Relaxed structures: Bi2TeI

The amount of Pb in strained Bi2TeI was varied, by putting it in place of one Bi atom (6-fold site) in cells of 32 and 8 atoms. In each cell the atoms and the lattice normal to the strained plane relaxed.

Bi2TeI (R-3m), under -1.6% of biaxial strain in the (0001) plane (on the ordered crystal's own axes), relaxed in rev-vdW-DF2 (VASP):
{"group": "R-3m", "cell": {"a": 4.349, "c": 54.891}, "sites": [["Bi", "6c", 0, 0, 0.3177], ["Bi", "6c", 0, 0, 0.4418], ["I", "6c", 0, 0, 0.0698], ["Te", "6c", 0, 0, 0.1932]]}

Bi2TeI (R-3m), under -1.6% of biaxial strain in the (0001) plane (on the ordered crystal's own axes), relaxed in r2SCAN+D3(BJ) (VASP):
{"group": "R-3m", "cell": {"a": 4.349, "c": 55.778}, "sites": [["Bi", "6c", 0, 0, 0.3182], ["Bi", "6c", 0, 0, 0.4414], ["I", "6c", 0, 0, 0.0705], ["Te", "6c", 0, 0, 0.1946]]}

Bi2TeI (R-3m), under -1.6% of biaxial strain in the (0001) plane (on the ordered crystal's own axes), relaxed in LDA (CP2K):
{"group": "R-3m", "cell": {"a": 4.349, "c": 52.241}, "sites": [["Bi", "6c", 0, 0, 0.3176], ["Bi", "6c", 0, 0, 0.4416], ["I", "6c", 0, 0, 0.0688], ["Te", "6c", 0, 0, 0.1927]]}

Pb substituting for Bi (6-fold site) in Bi2TeI (R-3m), under -1.6% of biaxial strain in the (0001) plane (on the ordered crystal's own axes), 6.25% Pb, relaxed in rev-vdW-DF2 (VASP):
{"group": "R3m", "cell": {"a": 8.698, "c": 54.481}, "sites": [["Bi", "3a", 0, 0, 0.3173], ["Bi", "3a", 0, 0, 0.442], ["Bi", "3a", 0, 0, 0.682], ["Bi", "9b", 0.0011, 0.5005, 0.6824], ["Bi", "9b", 0.0014, 0.5007, 0.4422], ["Bi", "9b", 0.0028, 0.5014, 0.5572], ["Bi", "9b", 0.167, 0.334, 0.6502], ["I", "3a", 0, 0, 0.0695], ["I", "3a", 0, 0, 0.9302], ["I", "9b", 0.0001, 0.5, 0.0693], ["I", "9b", 0.009, 0.5045, 0.9317], ["Pb", "3a", 0, 0, 0.5605], ["Te", "3a", 0, 0, 0.1924], ["Te", "3a", 0, 0, 0.8076], ["Te", "9b", 0.1671, 0.3342, 0.1407], ["Te", "9b", 0.1676, 0.3351, 0.5258]]}

Pb substituting for Bi (6-fold site) in Bi2TeI (R-3m), under -1.6% of biaxial strain in the (0001) plane (on the ordered crystal's own axes), 6.25% Pb, relaxed in LDA (CP2K):
{"group": "R3m", "cell": {"a": 8.698, "c": 51.921}, "sites": [["Bi", "3a", 0, 0, 0.3177], ["Bi", "3a", 0, 0, 0.4417], ["Bi", "3a", 0, 0, 0.6819], ["Bi", "9b", 0.0005, 0.5002, 0.6821], ["Bi", "9b", 0.0015, 0.5007, 0.442], ["Bi", "9b", 0.0025, 0.5012, 0.5576], ["Bi", "9b", 0.1668, 0.3335, 0.6507], ["I", "3a", 0, 0, 0.0684], ["I", "3a", 0, 0, 0.9314], ["I", "9b", 0.0003, 0.5002, 0.0683], ["I", "9b", 0.0058, 0.5029, 0.9323], ["Pb", "3a", 0, 0, 0.56], ["Te", "3a", 0, 0, 0.1921], ["Te", "3a", 0, 0, 0.8081], ["Te", "9b", 0.167, 0.334, 0.1411], ["Te", "9b", 0.1672, 0.3344, 0.5256]]}

Pb substituting for Bi (6-fold site) in Bi2TeI (R-3m), under -1.6% of biaxial strain in the (0001) plane (on the ordered crystal's own axes), 25% Pb, relaxed in rev-vdW-DF2 (VASP):
8
Lattice="2.1745 -3.7664 0 2.1745 3.7664 0 -2.1745 1.2555 17.8573" pbc="T T T"
Bi 2.175 1.255 0.925
I 0 0 3.511
Pb 2.175 -1.255 5.876
Te 2.175 1.255 7.624
Te 0 0 10.249
Bi 0 2.511 11.989
I 2.175 1.255 14.205
Bi 0 0 17.052

Pb substituting for Bi (6-fold site) in Bi2TeI (R-3m), under -1.6% of biaxial strain in the (0001) plane (on the ordered crystal's own axes), 25% Pb, relaxed in r2SCAN+D3(BJ) (VASP):
8
Lattice="2.1745 -3.7664 0 2.1745 3.7664 0 -2.1745 1.2555 17.9619" pbc="T T T"
Bi 2.175 1.255 0.915
I 0 0 3.525
Pb 2.175 -1.255 5.881
Te 2.175 1.255 7.584
Te 0 0 10.379
Bi 0 2.511 12.087
I 2.175 1.255 14.263
Bi 0 0 17.214

Pb substituting for Bi (6-fold site) in Bi2TeI (R-3m), under -1.6% of biaxial strain in the (0001) plane (on the ordered crystal's own axes), 25% Pb, relaxed in LDA (CP2K):
8
Lattice="2.1745 -3.7664 0 2.1745 3.7664 0 -2.1745 1.2555 17.0746" pbc="T T T"
Bi 2.175 1.255 0.859
I 0 0 3.379
Pb 2.175 -1.255 5.615
Te 2.175 1.255 7.27
Te 0 0 9.772
Bi 0 2.511 11.465
I 2.175 1.255 13.624
Bi 0 0 16.314
